Relaxed structures: InGa2P2Sb

In InGa2P2Sb, one P atom in 10 (next to 4 Ga) was replaced by Si, Ge or Se. All runs used one cell of 30 atoms, in which the atoms and the lattice relaxed.

InGa2P2Sb (Imm2), relaxed in r2SCAN:
{"group": "Imm2", "cell": {"a": 4.085, "b": 4.123, "c": 17.593}, "sites": [["Ga", "2a", 0, 0, 0.0155], ["Ga", "2a", 0, 0, 0.6626], ["In", "2a", 0, 0, 0.3209], ["P", "2b", 0, 0.5, 0.2355], ["P", "2b", 0, 0.5, 0.5897], ["Sb", "2b", 0, 0.5, 0.9258]]}

InGa2P2Sb (Imm2), relaxed in PBEsol:
{"group": "Imm2", "cell": {"a": 4.07, "b": 4.108, "c": 17.518}, "sites": [["Ga", "2a", 0, 0, 0.0157], ["Ga", "2a", 0, 0, 0.6626], ["In", "2a", 0, 0, 0.3208], ["P", "2b", 0, 0.5, 0.2356], ["P", "2b", 0, 0.5, 0.5897], ["Sb", "2b", 0, 0.5, 0.9256]]}

Si substituting for P (next to 4 Ga) in InGa2P2Sb (Imm2), 1 in 10, relaxed in r2SCAN:
30
Lattice="-8.0336 4.1436 0 -4.0129 -8.2793 0 6.0233 2.0679 8.936" pbc="T T T"
Ga -8.049 -4.131 0.303
Ga -3.996 -4.145 0.303
Ga -8.002 -0.003 0.292
Ga -4.016 0.002 0.282
Ga -0.03 0.006 0.292
P -1.975 -4.151 1.603
P -10.069 -4.125 1.603
Si -6.022 -4.138 1.598
P -6.009 0.023 1.625
P -2.024 -0.02 1.625
Ga -2.006 -6.21 2.905
Ga -6.019 -2.079 2.871
Ga -2.006 -2.087 2.892
Ga -6.026 2.09 2.892
Ga -2.013 2.082 2.871
P -4.007 -2.061 4.216
P 0.001 -2.07 4.221
P -8.028 -2.031 4.22
P -0.004 2.034 4.22
P -4.025 2.064 4.216
In -4.023 -4.156 5.666
In -0.019 -4.13 5.731
In -4.016 0.002 5.691
In 0.02 -0.011 5.731
In -4.009 4.159 5.666
Sb -2.054 -4.126 7.636
Sb 2.026 -4.138 7.631
Sb -2.024 -0.002 7.631
Sb 2.056 -0.014 7.636
Sb -2.01 4.141 7.632

Si substituting for P (next to 4 Ga) in InGa2P2Sb (Imm2), 1 in 10, relaxed in PBEsol:
30
Lattice="-7.9932 4.1292 0 -3.992 -8.2492 0 5.9926 2.06 8.9055" pbc="T T T"
Ga -8.013 -4.115 0.305
Ga -3.97 -4.13 0.305
Ga -7.958 -0.004 0.291
Ga -3.996 0.002 0.279
Ga -0.034 0.007 0.291
P -10.022 -4.108 1.601
Si -5.992 -4.123 1.594
P -1.962 -4.137 1.601
P -5.976 0.024 1.622
P -2.016 -0.021 1.622
Ga -1.995 -6.187 2.897
Ga -5.989 -2.065 2.86
Ga -1.995 -2.081 2.882
Ga -5.996 2.085 2.882
Ga -2.002 2.069 2.86
P -3.988 -2.053 4.2
P 0.001 -2.063 4.21
P -7.985 -2.017 4.207
P -0.007 2.021 4.207
P -4.003 2.057 4.2
In -4.007 -4.143 5.638
In -3.984 4.146 5.638
In -0.023 -4.112 5.714
In -3.996 0.002 5.667
In 0.025 -0.013 5.714
Sb -2.054 -4.109 7.609
Sb 2.018 -4.122 7.604
Sb -2.016 -0.004 7.604
Sb 2.056 -0.017 7.609
Sb -2 4.126 7.606

Si substituting for P (next to 4 Ga) in InGa2P2Sb (Imm2), 1 in 10, relaxed in HSE06:
30
Lattice="-8.0376 4.1421 0 -4.0199 -8.2861 0 6.0288 2.072 8.9478" pbc="T T T"
Ga -8.058 -4.138 0.301
Ga -4 -4.149 0.301
Ga -8.006 -0.006 0.289
Ga -4.019 0 0.278
Ga -0.032 0.006 0.289
P -1.976 -4.154 1.605
P -10.082 -4.132 1.605
Si -6.029 -4.143 1.6
P -6.012 0.022 1.626
P -2.026 -0.023 1.626
Ga -2.01 -6.214 2.911
Ga -6.024 -2.08 2.878
Ga -2.009 -2.09 2.899
Ga -6.03 2.089 2.899
Ga -2.014 2.079 2.878
P -4.01 -2.064 4.229
P 0 -2.071 4.234
P -8.035 -2.035 4.233
P -0.003 2.034 4.233
P -4.028 2.063 4.229
In -4.028 -4.161 5.672
In -0.02 -4.132 5.738
In -4.019 0 5.699
In 0.02 -0.011 5.738
In -4.01 4.16 5.672
Sb -2.059 -4.13 7.639
Sb 2.026 -4.14 7.636
Sb -2.026 -0.003 7.636
Sb 2.059 -0.013 7.639
Sb -2.009 4.143 7.637

Ge substituting for P (next to 4 Ga) in InGa2P2Sb (Imm2), 1 in 10, relaxed in r2SCAN:
30
Lattice="-8.0466 4.1487 0 -4.0197 -8.2898 0 6.0331 2.0705 8.9388" pbc="T T T"
Ga -3.977 -4.152 0.286
Ga -8.088 -4.134 0.286
Ga -8.009 -0.002 0.293
Ga -4.023 0.002 0.281
Ga -0.036 0.005 0.293
P -1.97 -4.159 1.604
P -10.094 -4.127 1.604
Ge -6.032 -4.143 1.6
P -6.015 0.032 1.625
P -2.03 -0.029 1.625
Ga -2.009 -6.218 2.907
Ga -6.028 -2.055 2.886
Ga -2.009 -2.095 2.893
Ga -6.036 2.098 2.893
Ga -2.017 2.058 2.886
P -4.009 -2.063 4.221
P 0.001 -2.073 4.222
P -8.043 -2.027 4.225
P -0.002 2.03 4.225
P -4.037 2.066 4.221
In -4.035 -4.165 5.664
In -0.024 -4.13 5.737
In -4.023 0.002 5.695
In 0.025 -0.016 5.737
In -4.01 4.168 5.664
Sb -2.066 -4.134 7.634
Sb 2.029 -4.15 7.629
Sb -2.027 0.004 7.629
Sb 2.067 -0.012 7.634
Sb -2.013 4.146 7.635

Ge substituting for P (next to 4 Ga) in InGa2P2Sb (Imm2), 1 in 10, relaxed in PBEsol:
30
Lattice="-8.0089 4.1347 0 -4.0002 -8.2605 0 6.0046 2.0629 8.9092" pbc="T T T"
Ga -8.057 -4.118 0.287
Ga -3.95 -4.139 0.287
Ga -7.967 -0.003 0.293
Ga -4.004 0.002 0.278
Ga -0.04 0.007 0.293
P -10.051 -4.11 1.602
Ge -6.004 -4.128 1.596
P -1.957 -4.147 1.602
P -5.984 0.035 1.622
P -2.024 -0.031 1.622
Ga -1.999 -6.196 2.899
Ga -1.998 -2.09 2.883
Ga -6 -2.04 2.876
Ga -2.007 2.044 2.876
Ga -6.009 2.094 2.883
P -3.991 -2.055 4.206
P 0.001 -2.066 4.212
P -8.003 -2.013 4.212
P -0.004 2.016 4.212
P -4.016 2.059 4.206
In -4.023 -4.153 5.636
In -3.985 4.156 5.636
In -0.029 -4.112 5.723
In -4.004 0.002 5.671
In 0.031 -0.019 5.723
Sb -2.069 -4.118 7.607
Sb 2.021 -4.135 7.602
Sb -2.02 0.004 7.602
Sb 2.071 -0.013 7.607
Sb -2.004 4.132 7.61

Ge substituting for P (next to 4 Ga) in InGa2P2Sb (Imm2), 1 in 10, relaxed in HSE06:
30
Lattice="-8.0497 4.1476 0 -4.0262 -8.297 0 6.0379 2.0747 8.9536" pbc="T T T"
Ga -3.978 -4.156 0.283
Ga -8.099 -4.142 0.283
Ga -8.012 -0.006 0.29
Ga -4.025 0 0.278
Ga -0.038 0.005 0.29
P -1.97 -4.163 1.607
P -10.106 -4.135 1.607
Ge -6.038 -4.149 1.602
P -6.018 0.032 1.627
P -2.033 -0.033 1.627
Ga -2.013 -6.223 2.914
Ga -6.032 -2.057 2.894
Ga -2.011 -2.098 2.901
Ga -6.039 2.097 2.901
Ga -2.018 2.056 2.894
P -4.012 -2.065 4.236
P 0 -2.074 4.237
P -8.049 -2.031 4.239
P -0.001 2.03 4.239
P -4.038 2.065 4.236
In -4.041 -4.17 5.671
In -0.026 -4.132 5.747
In -4.025 0 5.705
In 0.025 -0.016 5.747
In -4.009 4.169 5.671
Sb 2.029 -4.152 7.637
Sb -2.072 -4.139 7.64
Sb -2.029 0.004 7.637
Sb 2.072 -0.009 7.64
Sb -2.012 4.148 7.643

Se substituting for P (next to 4 Ga) in InGa2P2Sb (Imm2), 1 in 10, relaxed in r2SCAN:
30
Lattice="-8.3172 4.1524 0 -4.1553 -8.2984 0 6.2363 2.073 8.7451" pbc="T T T"
Ga -8.493 -4.146 0.199
Ga -3.978 -4.15 0.199
Ga -8.293 0.009 0.297
Ga -4.158 0.001 0.3
Ga -0.023 -0.006 0.297
Se -6.236 -4.148 1.542
P -2.028 -4.155 1.58
P -10.443 -4.14 1.58
P -6.224 0.036 1.558
P -2.092 -0.033 1.558
Ga -2.077 -6.224 2.847
Ga -2.074 -2.086 2.848
Ga -6.242 2.088 2.848
Ga -6.231 -1.937 2.925
Ga -2.084 1.939 2.925
P -8.318 -2.066 4.116
P -4.145 -2.08 4.115
P 0.001 -2.075 4.101
P -4.171 2.082 4.115
P 0.002 2.068 4.116
In -4.176 -4.157 5.617
In -0.005 -4.13 5.611
In -4.158 0.001 5.616
In 0.006 -0.02 5.611
In -4.139 4.159 5.617
Sb -2.085 -4.174 7.429
Sb 2.075 -4.177 7.432
Sb -2.074 0.028 7.432
Sb 2.087 0.024 7.429
Sb -2.08 4.15 7.454

Se substituting for P (next to 4 Ga) in InGa2P2Sb (Imm2), 1 in 10, relaxed in PBEsol:
30
Lattice="-8.2894 4.1383 0 -4.1413 -8.2699 0 6.2153 2.0658 8.6967" pbc="T T T"
Ga -8.459 -4.132 0.2
Ga -3.97 -4.136 0.2
Ga -8.266 0.009 0.301
Ga -4.144 0.001 0.303
Ga -0.022 -0.007 0.301
Se -6.215 -4.134 1.532
P -10.407 -4.126 1.575
P -2.022 -4.142 1.575
P -6.203 0.037 1.55
P -2.085 -0.034 1.55
Ga -2.07 -6.203 2.834
Ga -2.068 -2.079 2.834
Ga -6.22 2.081 2.834
Ga -6.211 -1.934 2.909
Ga -2.077 1.937 2.909
P -8.292 -2.061 4.093
P -4.13 -2.074 4.093
P 0.001 -2.068 4.076
P -4.158 2.076 4.093
P 0.004 2.064 4.093
In -4.162 -4.142 5.586
In -0.003 -4.117 5.574
In -4.144 0.001 5.58
In 0.005 -0.018 5.574
In -4.126 4.144 5.586
Sb -2.075 -4.162 7.385
Sb 2.067 -4.166 7.387
Sb -2.066 0.031 7.387
Sb 2.077 0.026 7.385
Sb -2.073 4.136 7.413
